Rb6AuCuO2 (P-6m2)

This crystal was modelled from Cs6AuCuO2 (P-6m2; itself made from Cs3AuO by substitution) by replacing Cs by Rb.

Structure relaxed by PBEsol in the program VASP. Also run on that structure: the hybrid r2SCAN0 (VASP) and LAK (VASP). Relaxed separately: the machine-learned potential MACE-MPA-0.

Computing times, on virtual CPUs of a shared server
Method | k-points | One run
PBEsol (VASP) | 4×4×4 | 3.9 min on 1 CPU
LAK (VASP) | 4×4×4 | 6.6 min on 4 CPUs
r2SCAN0 (VASP) | 2×2×2 | 4.2 min on 4 CPUs
MACE-MPA-0 | n/a | under 1 s on 1 CPU
One run is the wall time to compute the 10-atom cell from scratch, at fixed geometry with those k-points, plus any analysis of its bands, orbitals and charges, which differs between methods.

The r2SCAN0 k-mesh misses a band edge, which was reached by a step of 0.15 eV along the PBEsol bands.

data_Rb6AuCuO2
_symmetry_space_group_name_H-M 'P-6m2'
_symmetry_Int_Tables_number 187
_cell_length_a 7.487
_cell_length_b 7.487
_cell_length_c 6.869
_cell_angle_alpha 90
_cell_angle_beta 90
_cell_angle_gamma 120
loop_
_atom_site_label
_atom_site_fract_x
_atom_site_fract_y
_atom_site_fract_z
O1 0 0 0.2495
Cu1 0.6667 0.3333 0
Rb1 0.1559 0.3118 0
Rb2 0.3111 0.1556 0.5
Au1 0.3333 0.6667 0.5

Band gap (eV): PBEsol gives 1.05, r2SCAN0 gives 2.82, LAK gives 1.22
Formation energy (eV/atom): PBEsol gives −0.503, MACE-MPA-0 gives −0.573
Volume per atom (Å³): PBEsol gives 33.35, MACE-MPA-0 gives 36.23
Bulk modulus (GPa): MACE-MPA-0 gives 10

In PBEsol the gap is nearly direct; the valence edge is mainly O p.

At 0 K, MACE-MPA-0 finds a vibration that is very soft or unstable.